Relaxed structures: PdTl2Br2Cl4

Films of PdTl2Br2Cl4 were cut with (100) or (101) faces. Each has the bulk's composition, and bare surfaces. Indices refer to the conventional cell of the ordered crystal (I4/mmm). On the cubic axes of the simpler crystal in which Cl and Br aren't told apart, (100) is of the type {110} and (101) is of the type {111}. The in-plane lattice was held at the bulk's, and all atoms relaxed.

PdTl2Br2Cl4 (I4/mmm), relaxed in HSE06 (VASP):
{"group": "I4/mmm", "cell": {"a": 7.166, "c": 10.122}, "sites": [["Br", "4e", 0, 0, 0.2432], ["Cl", "8h", 0.228, 0.228, 0], ["Pd", "2a", 0, 0, 0], ["Tl", "4d", 0, 0.5, 0.25]]}

The (100) surface of PdTl2Br2Cl4 (I4/mmm), 10.4 Å film, relaxed in HSE06 (VASP):
27
Lattice="7.1675 0 0 0 10.132 0 0 0 23.1907" pbc="T T F"
Cl 1.923 5.066 6.439
Cl 5.245 5.066 6.439
Br 3.584 2.598 8.035
Pd 3.584 5.066 8.03
Br 3.584 7.534 8.035
Tl 0 2.883 8.142
Tl 0 7.25 8.142
Cl 1.936 5.066 9.679
Cl 5.232 5.066 9.679
Cl 1.634 0 9.959
Cl 5.534 0 9.959
Pd 0 0 11.595
Tl 3.584 2.408 11.595
Br 0 2.461 11.595
Br 0 7.671 11.595
Tl 3.584 7.724 11.595
Cl 1.634 0 13.232
Cl 5.534 0 13.232
Cl 1.936 5.066 13.512
Cl 5.232 5.066 13.512
Tl 0 2.883 15.048
Tl 0 7.25 15.048
Br 3.584 2.598 15.155
Pd 3.584 5.066 15.161
Br 3.584 7.534 15.155
Cl 1.923 5.066 16.752
Cl 5.245 5.066 16.752

The (101) surface of PdTl2Br2Cl4 (I4/mmm), 11.3 Å film, relaxed in HSE06 (VASP):
18
Lattice="7.1675 0 0 -3.5838 6.2055 0 0 0 21.4921" pbc="T T F"
Br 0 6.094 6.271
Cl -1.642 3.142 6.505
Cl 1.642 3.142 6.505
Tl 0 0.006 6.683
Pd 0 4.147 7.775
Tl 3.584 2.041 9.077
Cl -1.638 5.152 9.077
Cl 1.638 5.152 9.077
Br 0 2.198 9.298
Br 3.584 3.969 12.194
Cl 1.946 1.015 12.415
Cl 5.221 1.015 12.415
Tl 0 4.127 12.415
Pd 3.584 2.02 13.717
Tl 3.584 6.162 14.809
Cl 1.941 3.025 14.987
Cl 5.226 3.025 14.987
Br 3.584 0.074 15.221

The (101) surface of PdTl2Br2Cl4 (I4/mmm), 11.3 Å film, relaxed in PBEsol (VASP):
18
Lattice="6.9264 0 0 -3.4632 6.0077 0 0 0 21.4921" pbc="T T F"
Br 0 5.958 6.384
Cl -1.643 3.009 6.62
Cl 1.643 3.009 6.62
Tl 0 0.003 6.819
Pd 0 4.014 7.884
Tl 3.463 1.98 9.15
Cl -1.631 5.014 9.19
Cl 1.631 5.014 9.19
Br 0 2.076 9.409
Br 3.463 3.895 12.083
Cl 1.832 0.956 12.302
Cl 5.094 0.956 12.302
Tl 0 3.991 12.342
Pd 3.463 1.957 13.608
Tl 3.463 5.968 14.673
Cl 1.82 2.962 14.872
Cl 5.106 2.962 14.872
Br 3.463 0.012 15.108

The (101) surface of PdTl2Br2Cl4 (I4/mmm), 11.3 Å film, relaxed in r2SCAN (VASP):
18
Lattice="7.056 0 0 -3.528 6.1042 0 0 0 21.4921" pbc="T T F"
Br 0 6.023 6.324
Cl -1.658 3.051 6.562
Cl 1.658 3.051 6.562
Tl 3.528 6.074 6.742
Pd 0 4.062 7.837
Tl 3.528 2.001 9.158
Cl -1.646 5.069 9.157
Cl 1.646 5.069 9.157
Br 0 2.1 9.37
Br 3.528 3.966 12.122
Cl 1.882 0.998 12.335
Cl 5.174 0.998 12.335
Tl 0 4.066 12.334
Pd 3.528 2.005 13.655
Tl 3.528 6.097 14.75
Cl 1.87 3.016 14.93
Cl 5.186 3.016 14.93
Br 3.528 0.044 15.168
